Relaxed structures: LiAuS2

Films of LiAuS2 with (100) faces were cut to different thicknesses. Each has the bulk's composition, and bare surfaces. Indices refer to the conventional cell of the ordered crystal (C2/m). The in-plane lattice was held at the bulk's, and all atoms relaxed.

LiAuS2 (C2/m), relaxed in HSE06 (VASP) (doubtful: two programs disagree under PBEsol):
{"group": "C2/m", "cell": {"a": 7.64, "b": 3.505, "c": 6.611, "beta": 118.81}, "sites": [["Au", "2c", 0, 0, 0.5], ["Li", "2a", 0, 0, 0], ["S", "4i", 0.1221, 0.5, 0.7705]]}

LiAuS2 (C2/m), relaxed in MS0 (VASP):
{"group": "C2/m", "cell": {"a": 7.585, "b": 3.513, "c": 6.597, "beta": 118.7}, "sites": [["Au", "2c", 0, 0, 0.5], ["Li", "2a", 0, 0, 0], ["S", "4i", 0.1236, 0.5, 0.7693]]}

LiAuS2 (C2/m), relaxed in AM05 (SIESTA):
{"group": "C2/m", "cell": {"a": 7.822, "b": 3.556, "c": 6.591, "beta": 122.33}, "sites": [["Au", "2c", 0, 0, 0.5], ["Li", "2a", 0, 0, 0], ["S", "4i", 0.1194, 0.5, 0.785]]}

The (100) surface of LiAuS2 (C2/m), 6.7 Å film, relaxed in HSE06 (VASP) (doubtful: two programs disagree under PBEsol):
8
Lattice="6.6116 0 0 0 3.5049 0 0 0 18.0399" pbc="T T F"
S 0.181 0 6.463
Au 5.407 1.752 7.218
Li 1.741 1.752 7.66
S 4.013 0 7.942
S 1.933 1.752 10.098
Li 4.205 0 10.38
Au 0.539 0 10.822
S 5.765 1.752 11.577

The (100) surface of LiAuS2 (C2/m), 6.7 Å film, relaxed in PBEsol (GPAW) (doubtful: two programs disagree under PBEsol):
8
Lattice="6.3614 0 0 0 3.5571 0 0 0 18.0399" pbc="T T F"
S 0.039 0 6.422
Au 5.066 1.779 7.263
Li 1.621 1.779 7.562
S 3.707 0 8.049
S 2.014 1.779 9.991
Li 4.099 0 10.478
Au 0.655 0 10.777
S 5.682 1.779 11.618

The (100) surface of LiAuS2 (C2/m), 6.7 Å film, relaxed in r2SCAN (VASP) (doubtful: two programs disagree under PBEsol):
8
Lattice="6.5603 0 0 0 3.5171 0 0 0 18.0399" pbc="T T F"
S 0.206 0 6.467
Au 5.38 1.759 7.242
Li 1.778 1.759 7.629
S 3.973 0 7.963
S 1.927 1.759 10.076
Li 4.122 0 10.411
Au 0.52 0 10.798
S 5.694 1.759 11.572

The (100) surface of LiAuS2 (C2/m), 6.7 Å film, relaxed in MS0 (VASP):
8
Lattice="6.594 0 0 0 3.5124 0 0 0 18.0399" pbc="T T F"
S 0.185 0 6.456
Au 5.407 1.756 7.227
Li 1.707 1.756 7.665
S 4.025 0 7.957
S 1.905 1.756 10.082
Li 4.223 0 10.375
Au 0.523 0 10.813
S 5.745 1.756 11.583

The (100) surface of LiAuS2 (C2/m), 6.7 Å film, relaxed in AM05 (SIESTA):
8
Lattice="6.5974 0 0 0 3.5567 0 0 0 18.0399" pbc="T T F"
S 6.543 0 6.425
Au 5.176 1.778 7.266
Li 1.523 1.778 7.64
S 3.78 0 8.019
S 2.153 1.778 10.021
Li 4.41 0 10.4
Au 0.757 0 10.773
S 5.987 1.778 11.615

The (100) surface of LiAuS2 (C2/m), 10.1 Å film, relaxed in HSE06 (VASP) (doubtful: two programs disagree under PBEsol):
12
Lattice="6.6116 0 0 0 3.5049 0 0 0 21.393" pbc="T T F"
S 0.184 0 6.474
Au 5.447 1.752 7.304
Li 1.841 1.752 7.518
S 4.084 0 8.083
S 2.029 1.752 9.941
Au 0.658 0 10.696
Li 3.964 0 10.696
S 5.898 1.752 11.452
S 3.844 0 13.31
Li 6.087 1.752 13.875
Au 2.481 1.752 14.089
S 1.132 0 14.919

The (100) surface of LiAuS2 (C2/m), 10.1 Å film, relaxed in PBEsol (GPAW) (doubtful: two programs disagree under PBEsol):
12
Lattice="6.3614 0 0 0 3.5571 0 0 0 21.393" pbc="T T F"
S 0.037 0 6.431
Au 5.093 1.779 7.322
Li 1.683 1.779 7.473
S 3.747 0 8.131
S 1.988 1.779 9.901
Au 0.633 0 10.696
Li 3.814 0 10.696
S 5.639 1.779 11.492
S 3.881 0 13.262
Li 5.944 1.779 13.92
Au 2.535 1.779 14.071
S 1.229 0 14.962

The (100) surface of LiAuS2 (C2/m), 10.1 Å film, relaxed in r2SCAN (VASP) (doubtful: two programs disagree under PBEsol):
12
Lattice="6.5603 0 0 0 3.5171 0 0 0 21.393" pbc="T T F"
S 0.247 0 6.492
Au 5.453 1.759 7.332
Li 1.897 1.759 7.53
S 4.071 0 8.099
S 2.045 1.759 9.957
Au 0.653 0 10.696
Li 3.933 0 10.696
S 5.821 1.759 11.436
S 3.795 0 13.294
Li 5.97 1.759 13.863
Au 2.413 1.759 14.061
S 1.059 0 14.901

The (100) surface of LiAuS2 (C2/m), 10.1 Å film, relaxed in MS0 (VASP):
12
Lattice="6.594 0 0 0 3.5124 0 0 0 21.393" pbc="T T F"
S 0.197 0 6.467
Au 5.459 1.756 7.317
Li 1.808 1.756 7.531
S 4.11 0 8.104
S 2.014 1.756 9.93
Au 0.656 0 10.696
Li 3.953 0 10.696
S 5.892 1.756 11.463
S 3.796 0 13.289
Li 6.099 1.756 13.862
Au 2.447 1.756 14.076
S 1.115 0 14.926

The (100) surface of LiAuS2 (C2/m), 10.1 Å film, relaxed in AM05 (SIESTA):
12
Lattice="6.5974 0 0 0 3.5567 0 0 0 21.393" pbc="T T F"
S 6.479 0 6.455
Au 5.146 1.778 7.356
Li 1.54 1.778 7.548
S 3.763 0 8.13
S 2.059 1.778 9.95
Au 0.657 0 10.696
Li 3.955 0 10.696
S 5.851 1.778 11.443
S 4.148 0 13.263
Li 6.371 1.778 13.845
Au 2.764 1.778 14.037
S 1.432 0 14.938

The (100) surface of LiAuS2 (C2/m), 13.4 Å film, relaxed in HSE06 (VASP) (doubtful: two programs disagree under PBEsol):
16
Lattice="6.6116 0 0 0 3.5049 0 0 0 24.7461" pbc="T T F"
S 0.276 0 6.461
Au 5.536 1.752 7.285
Li 1.915 1.752 7.539
S 4.171 0 8.06
S 2.079 1.752 9.962
Li 4.099 0 10.618
Au 0.724 0 10.755
S 5.983 1.752 11.544
S 3.927 0 13.202
Au 2.574 1.752 13.991
Li 5.811 1.752 14.128
S 1.219 0 14.784
S 5.739 1.752 16.686
Li 1.383 0 17.207
Au 4.373 0 17.461
S 3.022 1.752 18.285

The (100) surface of LiAuS2 (C2/m), 13.4 Å film, relaxed in PBEsol (GPAW) (doubtful: two programs disagree under PBEsol):
16
Lattice="6.3614 0 0 0 3.5571 0 0 0 24.7461" pbc="T T F"
S 0.05 0 6.425
Au 5.1 1.779 7.308
Li 1.681 1.779 7.489
S 3.753 0 8.114
S 2.001 1.779 9.917
Au 0.661 0 10.742
Li 3.874 0 10.651
S 5.677 1.779 11.554
S 3.857 0 13.193
Au 2.512 1.779 14.004
Li 5.66 1.779 14.095
S 1.172 0 14.829
S 5.782 1.779 16.632
Li 1.492 0 17.257
Au 4.434 0 17.438
S 3.123 1.779 18.321

The (100) surface of LiAuS2 (C2/m), 13.4 Å film, relaxed in r2SCAN (VASP) (doubtful: two programs disagree under PBEsol):
16
Lattice="6.5603 0 0 0 3.5171 0 0 0 24.7461" pbc="T T F"
S 0.383 0 6.48
Au 5.592 1.759 7.323
Li 2.027 1.759 7.527
S 4.21 0 8.091
S 2.132 1.759 9.967
Li 4.093 0 10.65
Au 0.76 0 10.753
S 5.949 1.759 11.533
S 3.884 0 13.213
Au 2.512 1.759 13.993
Li 5.74 1.759 14.096
S 1.141 0 14.779
S 5.623 1.759 16.656
Li 1.245 0 17.219
Au 4.241 0 17.423
S 2.889 1.759 18.267

The (100) surface of LiAuS2 (C2/m), 13.4 Å film, relaxed in AM05 (SIESTA):
16
Lattice="6.5974 0 0 0 3.5567 0 0 0 24.7461" pbc="T T F"
S 6.441 0 6.488
Au 5.098 1.778 7.371
Li 1.474 1.778 7.619
S 3.71 0 8.135
S 2.031 1.778 10.012
Li 4.005 0 10.647
Au 0.643 0 10.786
S 5.844 1.778 11.542
S 4.044 0 13.204
Au 2.648 1.778 13.96
Li 5.883 1.778 14.099
S 1.26 0 14.734
S 6.178 1.778 16.611
Li 1.817 0 17.127
Au 4.791 0 17.375
S 3.447 1.778 18.258

The (100) surface of LiAuS2 (C2/m), 16.8 Å film, relaxed in HSE06 (VASP) (doubtful: two programs disagree under PBEsol):
20
Lattice="6.6116 0 0 0 3.5049 0 0 0 28.0992" pbc="T T F"
S 0.333 0 6.466
Au 5.594 1.752 7.292
Li 1.977 1.752 7.534
S 4.23 0 8.069
S 2.151 1.752 9.957
Li 4.139 0 10.642
Au 0.795 0 10.745
S 6.05 1.752 11.526
S 3.975 0 13.223
Au 2.64 1.752 14.05
Li 5.946 1.752 14.05
S 1.305 0 14.876
S 5.842 1.752 16.573
Au 4.485 0 17.354
Li 1.141 0 17.457
S 3.129 1.752 18.142
S 1.05 0 20.03
Li 3.303 1.752 20.565
Au 6.298 1.752 20.807
S 4.947 0 21.633

The (100) surface of LiAuS2 (C2/m), 16.8 Å film, relaxed in PBEsol (GPAW) (doubtful: two programs disagree under PBEsol):
20
Lattice="6.3614 0 0 0 3.5571 0 0 0 28.0992" pbc="T T F"
S 0.061 0 6.423
Au 5.113 1.779 7.308
Li 1.695 1.779 7.481
S 3.766 0 8.115
S 2.014 1.779 9.908
Au 0.672 0 10.728
Li 3.874 0 10.659
S 5.686 1.779 11.537
S 3.868 0 13.205
Au 2.54 1.779 14.05
Li 5.721 1.779 14.05
S 1.212 0 14.894
S 5.755 1.779 16.563
Li 1.206 0 17.44
Au 4.409 0 17.371
S 3.066 1.779 18.191
S 1.314 0 19.984
Li 3.385 1.779 20.618
Au 6.329 1.779 20.791
S 5.02 0 21.677

The (100) surface of LiAuS2 (C2/m), 16.8 Å film, relaxed in r2SCAN (VASP) (doubtful: two programs disagree under PBEsol):
20
Lattice="6.5603 0 0 0 3.5171 0 0 0 28.0992" pbc="T T F"
S 0.458 0 6.486
Au 5.664 1.759 7.325
Li 2.091 1.759 7.544
S 4.284 0 8.095
S 2.234 1.759 9.972
Li 4.172 0 10.662
Au 0.86 0 10.753
S 6.046 1.759 11.525
S 3.972 0 13.232
Au 2.62 1.759 14.05
Li 5.9 1.759 14.05
S 1.267 0 14.868
S 5.753 1.759 16.574
Au 4.379 0 17.346
Li 1.067 0 17.438
S 3.005 1.759 18.127
S 0.955 0 20.004
Li 3.148 1.759 20.556
Au 6.135 1.759 20.774
S 4.781 0 21.613

The (100) surface of LiAuS2 (C2/m), 16.8 Å film, relaxed in MS0 (VASP):
20
Lattice="6.594 0 0 0 3.5124 0 0 0 28.0992" pbc="T T F"
S 0.321 0 6.438
Au 5.588 1.756 7.297
Li 1.909 1.756 7.51
S 4.245 0 8.09
S 2.134 1.756 9.921
Au 0.798 0 10.734
Li 4.121 0 10.665
S 6.058 1.756 11.539
S 3.951 0 13.213
Au 2.633 1.756 14.05
Li 5.93 1.756 14.05
S 1.315 0 14.887
S 5.802 1.756 16.56
Li 1.145 0 17.434
Au 4.468 0 17.365
S 3.132 1.756 18.178
S 1.021 0 20.009
Li 3.357 1.756 20.589
Au 6.272 1.756 20.802
S 4.945 0 21.661

The (100) surface of LiAuS2 (C2/m), 16.8 Å film, relaxed in AM05 (SIESTA):
20
Lattice="6.5974 0 0 0 3.5567 0 0 0 28.0992" pbc="T T F"
S 6.38 0 6.492
Au 5.042 1.778 7.385
Li 1.424 1.778 7.605
S 3.657 0 8.154
S 1.968 1.778 10.007
Li 3.913 0 10.689
Au 0.579 0 10.779
S 5.78 1.778 11.534
S 4.01 0 13.253
Au 2.634 1.778 14.05
Li 5.933 1.778 14.05
S 1.259 0 14.846
S 6.086 1.778 16.565
Au 4.69 0 17.321
Li 1.356 0 17.411
S 3.3 1.778 18.092
S 1.612 0 19.945
Li 3.844 1.778 20.494
Au 0.226 1.778 20.715
S 5.486 0 21.607
